Relaxed structures: GeSiO4

Films of GeSiO4 with (110) faces were cut to different thicknesses. Each has the bulk's composition, and bare surfaces. Indices refer to the conventional cell of the ordered crystal (C2221). On the tetragonal axes of the simpler crystal in which Si and Ge aren't told apart, (110) is of the type {100}. The in-plane lattice was held at the bulk's, and all atoms relaxed.

The (110) surface of GeSiO4 (C2221), 10.1 Å film, relaxed in PBE (GPAW):
24
Lattice="7.1118 0 0 0 5.0691 0 0 0 21.7059" pbc="T T F"
O 0.435 0.792 7.385
O 3.246 1.123 7.523
O 1.471 3.224 7.454
O 5.565 3.62 7.609
Si 1.731 1.669 7.92
Ge 0.105 4.228 7.961
Ge 3.629 0.86 9.31
Si 5.258 3.396 9.263
O 1.933 1.445 9.591
O 5.059 1.827 9.7
O 6.767 3.992 9.737
O 3.916 4.235 9.707
O 0.36 0.844 11.999
O 3.211 1.087 11.969
O 1.503 3.253 12.006
O 5.489 3.634 12.114
Si 1.702 1.683 12.443
Ge 0.073 4.219 12.396
Ge 3.661 0.852 13.745
Si 5.287 3.41 13.786
O 2.009 1.46 14.097
O 6.802 3.956 14.183
O 5.027 1.855 14.251
O 3.991 4.287 14.321
